Crystal record: Np4O4IBr3 (I4mm)

Np4O4IBr3 was built from NpOI (P4/nmm) by replacing 75% of the I by Br in an ordered pattern.

Method
rev-vdW-DF2: plane-wave DFT (VASP), gave the structure

Computing times, on virtual CPUs of a shared AMD EPYC server
Method | k-points | One run
rev-vdW-DF2 (VASP) | 6×6×6 | 6.3 min on 16 CPUs
One run is the wall time to compute the 12-atom cell from scratch, at fixed geometry with those k-points, plus any analysis of its bands, orbitals and charges, which differs between methods.

rev-vdW-DF2 often misses the gap of magnetic compounds like this one. The formation energy's elemental references include the Br2 molecule and the I2 molecule. In compounds of U, Np and Pu the orbital moment opposes the spin and is usually the larger, so a spin moment doesn't compare with a measured moment. A false metallic state tends to favour parallel spins. Real UO2, for one, is an antiferromagnet, and NpO2 and PuO2 have no ordered moment. Spin-orbit coupling is left out of the properties listed below, though it is strong in a 5f shell. rev-vdW-DF2: Without a Hubbard U, the 5f levels lie too near the Fermi level. The spins were started parallel, and another order may lie lower.

Structure
The crystal is tetragonal (I4mm). Its primitive cell in extended XYZ format, in Å:
12
Lattice="-3.9317 3.9317 0 -3.9317 -3.9317 0 3.9317 0 8.2754" pbc="T T T"
O -3.932 -0.001 8.253
O 0 0.001 8.253
O -1.964 1.966 8.253
O -1.967 -1.966 8.253
Br 1.966 0 5.522
Br -1.966 0 5.522
Br -3.932 -1.966 2.745
I -3.932 1.966 2.981
Np -5.898 0 1.163
Np -1.966 0 1.163
Np 0 1.966 7.047
Np 0 -1.966 7.046

Properties
Formation energy (eV/atom): rev-vdW-DF2 gives −2.388
Spin moment per atom (μB): rev-vdW-DF2 gives 1.33
Volume per atom (Å³): rev-vdW-DF2 gives 21.32